Relaxed structures: RhAl3

In RhAl3, one Al atom in 24 (3-fold site) was replaced by Si, Ni or Ga. All runs used one cell of 32 atoms, in which the atoms and the lattice relaxed.

RhAl3 (P63/mmc), relaxed in SG4 (VASP):
{"group": "P6_3/mmc", "cell": {"a": 4.25, "c": 7.721}, "sites": [["Al", "2b", 0, 0, 0.25], ["Al", "4f", "1/3", "2/3", 0.0782], ["Rh", "2d", "1/3", "2/3", 0.75]]}

Si substituting for Al (3-fold site) in RhAl3 (P63/mmc), 1 in 24, relaxed in r2SCAN (our DFT code):
{"group": "P-6m2", "cell": {"a": 8.493, "c": 7.742}, "sites": [["Al", "1a", 0, 0, 0], ["Al", "2h", "1/3", "2/3", 0.1715], ["Al", "2i", "2/3", "1/3", 0.3289], ["Al", "3j", 0.0002, 0.5001, 0], ["Al", "3k", 0.0005, 0.5002, 0.5], ["Al", "6n", 0.1653, 0.3307, 0.3277], ["Al", "6n", 0.3341, 0.1671, 0.1701], ["Rh", "1d", "1/3", "2/3", 0.5], ["Rh", "1e", "2/3", "1/3", 0], ["Rh", "3j", 0.1665, 0.3331, 0], ["Rh", "3k", 0.3268, 0.1634, 0.5], ["Si", "1b", 0, 0, 0.5]]}

Si substituting for Al (3-fold site) in RhAl3 (P63/mmc), 1 in 24, relaxed in PBEsol (our DFT code):
{"group": "P-6m2", "cell": {"a": 8.485, "c": 7.724}, "sites": [["Al", "1b", 0, 0, 0.5], ["Al", "2h", "1/3", "2/3", 0.1718], ["Al", "2i", "2/3", "1/3", 0.3278], ["Al", "3j", 0.5001, 0.0002, 0], ["Al", "3k", 0.5002, 0.0003, 0.5], ["Al", "6n", 0.167, 0.334, 0.3293], ["Al", "6n", 0.3313, 0.1656, 0.1729], ["Rh", "1d", "1/3", "2/3", 0.5], ["Rh", "1e", "2/3", "1/3", 0], ["Rh", "3j", 0.1629, 0.3259, 0], ["Rh", "3k", 0.3328, 0.1664, 0.5], ["Si", "1a", 0, 0, 0]]}

Si substituting for Al (3-fold site) in RhAl3 (P63/mmc), 1 in 24, relaxed in SG4 (VASP):
{"group": "P-6m2", "cell": {"a": 8.483, "c": 7.718}, "sites": [["Al", "1a", 0, 0, 0], ["Al", "2h", "1/3", "2/3", 0.1722], ["Al", "2i", "2/3", "1/3", 0.3282], ["Al", "3j", 0.0004, 0.5002, 0], ["Al", "3k", 0.0002, 0.5001, 0.5], ["Al", "6n", 0.1656, 0.3312, 0.3271], ["Al", "6n", 0.334, 0.167, 0.1708], ["Rh", "1d", "1/3", "2/3", 0.5], ["Rh", "1e", "2/3", "1/3", 0], ["Rh", "3j", 0.1664, 0.3328, 0], ["Rh", "3k", 0.3257, 0.1629, 0.5], ["Si", "1b", 0, 0, 0.5]]}

Si substituting for Al (3-fold site) in RhAl3 (P63/mmc), 1 in 24, relaxed in HSE06 (our DFT code):
{"group": "P-6m2", "cell": {"a": 8.478, "c": 7.717}, "sites": [["Al", "1b", 0, 0, 0.5], ["Al", "2h", "1/3", "2/3", 0.1716], ["Al", "2i", "2/3", "1/3", 0.3279], ["Al", "3j", 0.5003, 0.0005, 0], ["Al", "3k", 0.5001, 0.0002, 0.5], ["Al", "6n", 0.1669, 0.3339, 0.3294], ["Al", "6n", 0.3307, 0.1653, 0.1729], ["Rh", "1d", "1/3", "2/3", 0.5], ["Rh", "1e", "2/3", "1/3", 0], ["Rh", "3j", 0.1632, 0.3265, 0], ["Rh", "3k", 0.3332, 0.1666, 0.5], ["Si", "1a", 0, 0, 0]]}

Ni substituting for Al (3-fold site) in RhAl3 (P63/mmc), 1 in 24, relaxed in r2SCAN (our DFT code):
{"group": "P-6m2", "cell": {"a": 8.482, "c": 7.753}, "sites": [["Al", "1b", 0, 0, 0.5], ["Al", "2h", "1/3", "2/3", 0.1674], ["Al", "2i", "2/3", "1/3", 0.3237], ["Al", "3j", 0.5023, 0.0047, 0], ["Al", "3k", 0.5013, 0.0025, 0.5], ["Al", "6n", 0.1689, 0.3378, 0.3293], ["Al", "6n", 0.3087, 0.1544, 0.1668], ["Ni", "1a", 0, 0, 0], ["Rh", "1d", "1/3", "2/3", 0.5], ["Rh", "1e", "2/3", "1/3", 0], ["Rh", "3j", 0.1735, 0.347, 0], ["Rh", "3k", 0.3323, 0.1662, 0.5]]}

Ni substituting for Al (3-fold site) in RhAl3 (P63/mmc), 1 in 24, relaxed in PBEsol (our DFT code):
{"group": "P-6m2", "cell": {"a": 8.474, "c": 7.735}, "sites": [["Al", "1b", 0, 0, 0.5], ["Al", "2h", "1/3", "2/3", 0.1677], ["Al", "2i", "2/3", "1/3", 0.323], ["Al", "3j", 0.5025, 0.005, 0], ["Al", "3k", 0.5015, 0.0029, 0.5], ["Al", "6n", 0.1693, 0.3386, 0.3292], ["Al", "6n", 0.3074, 0.1537, 0.1674], ["Ni", "1a", 0, 0, 0], ["Rh", "1d", "1/3", "2/3", 0.5], ["Rh", "1e", "2/3", "1/3", 0], ["Rh", "3j", 0.1732, 0.3464, 0], ["Rh", "3k", 0.3322, 0.1661, 0.5]]}

Ni substituting for Al (3-fold site) in RhAl3 (P63/mmc), 1 in 24, relaxed in SG4 (VASP):
{"group": "P-6m2", "cell": {"a": 8.471, "c": 7.729}, "sites": [["Al", "1b", 0, 0, 0.5], ["Al", "2h", "1/3", "2/3", 0.1679], ["Al", "2i", "2/3", "1/3", 0.3232], ["Al", "3j", 0.5023, 0.0047, 0], ["Al", "3k", 0.5014, 0.0027, 0.5], ["Al", "6n", 0.1692, 0.3383, 0.3291], ["Al", "6n", 0.3084, 0.1542, 0.1675], ["Ni", "1a", 0, 0, 0], ["Rh", "1d", "1/3", "2/3", 0.5], ["Rh", "1e", "2/3", "1/3", 0], ["Rh", "3j", 0.1729, 0.3459, 0], ["Rh", "3k", 0.3322, 0.1661, 0.5]]}

Ni substituting for Al (3-fold site) in RhAl3 (P63/mmc), 1 in 24, relaxed in HSE06 (our DFT code):
{"group": "P-6m2", "cell": {"a": 8.469, "c": 7.731}, "sites": [["Al", "1b", 0, 0, 0.5], ["Al", "2h", "1/3", "2/3", 0.1675], ["Al", "2i", "2/3", "1/3", 0.3223], ["Al", "3j", 0.5028, 0.0055, 0], ["Al", "3k", 0.5016, 0.0032, 0.5], ["Al", "6n", 0.1695, 0.3389, 0.3288], ["Al", "6n", 0.3064, 0.1532, 0.1668], ["Ni", "1a", 0, 0, 0], ["Rh", "1d", "1/3", "2/3", 0.5], ["Rh", "1e", "2/3", "1/3", 0], ["Rh", "3j", 0.1744, 0.3488, 0], ["Rh", "3k", 0.3319, 0.1659, 0.5]]}

Ga substituting for Al (3-fold site) in RhAl3 (P63/mmc), 1 in 24, relaxed in r2SCAN (our DFT code):
{"group": "P-6m2", "cell": {"a": 8.512, "c": 7.745}, "sites": [["Al", "1a", 0, 0, 0], ["Al", "2h", "1/3", "2/3", 0.3294], ["Al", "2i", "2/3", "1/3", 0.1715], ["Al", "3j", 0.5001, 0.0002, 0], ["Al", "3k", 0.5002, 0.0005, 0.5], ["Al", "6n", 0.1672, 0.3343, 0.1711], ["Al", "6n", 0.3324, 0.1662, 0.3282], ["Ga", "1b", 0, 0, 0.5], ["Rh", "1c", "1/3", "2/3", 0], ["Rh", "1f", "2/3", "1/3", 0.5], ["Rh", "3j", 0.3332, 0.1666, 0], ["Rh", "3k", 0.168, 0.336, 0.5]]}

Ga substituting for Al (3-fold site) in RhAl3 (P63/mmc), 1 in 24, relaxed in PBEsol (our DFT code):
{"group": "P-6m2", "cell": {"a": 8.503, "c": 7.727}, "sites": [["Al", "1a", 0, 0, 0], ["Al", "2h", "1/3", "2/3", 0.3289], ["Al", "2i", "2/3", "1/3", 0.172], ["Al", "3j", 0.5001, 0.0002, 0], ["Al", "3k", 0.5003, 0.0005, 0.5], ["Al", "6n", 0.1672, 0.3344, 0.1715], ["Al", "6n", 0.3322, 0.1661, 0.3277], ["Ga", "1b", 0, 0, 0.5], ["Rh", "1c", "1/3", "2/3", 0], ["Rh", "1f", "2/3", "1/3", 0.5], ["Rh", "3j", 0.3331, 0.1665, 0], ["Rh", "3k", 0.1679, 0.3357, 0.5]]}

Ga substituting for Al (3-fold site) in RhAl3 (P63/mmc), 1 in 24, relaxed in SG4 (VASP):
{"group": "P-6m2", "cell": {"a": 8.501, "c": 7.722}, "sites": [["Al", "1a", 0, 0, 0], ["Al", "2h", "1/3", "2/3", 0.3289], ["Al", "2i", "2/3", "1/3", 0.1719], ["Al", "3j", 0.5001, 0.0002, 0], ["Al", "3k", 0.5002, 0.0005, 0.5], ["Al", "6n", 0.1672, 0.3343, 0.1715], ["Al", "6n", 0.3323, 0.1661, 0.3278], ["Ga", "1b", 0, 0, 0.5], ["Rh", "1c", "1/3", "2/3", 0], ["Rh", "1f", "2/3", "1/3", 0.5], ["Rh", "3j", 0.3331, 0.1665, 0], ["Rh", "3k", 0.1678, 0.3357, 0.5]]}

Ga substituting for Al (3-fold site) in RhAl3 (P63/mmc), 1 in 24, relaxed in HSE06 (our DFT code):
{"group": "P-6m2", "cell": {"a": 8.499, "c": 7.721}, "sites": [["Al", "1b", 0, 0, 0.5], ["Al", "2h", "1/3", "2/3", 0.1711], ["Al", "2i", "2/3", "1/3", 0.328], ["Al", "3j", 0.5002, 0.0005, 0], ["Al", "3k", 0.5001, 0.0001, 0.5], ["Al", "6n", 0.1672, 0.3343, 0.3283], ["Al", "6n", 0.3326, 0.1663, 0.1724], ["Ga", "1a", 0, 0, 0], ["Rh", "1d", "1/3", "2/3", 0.5], ["Rh", "1e", "2/3", "1/3", 0], ["Rh", "3j", 0.1682, 0.3364, 0], ["Rh", "3k", 0.3332, 0.1666, 0.5]]}
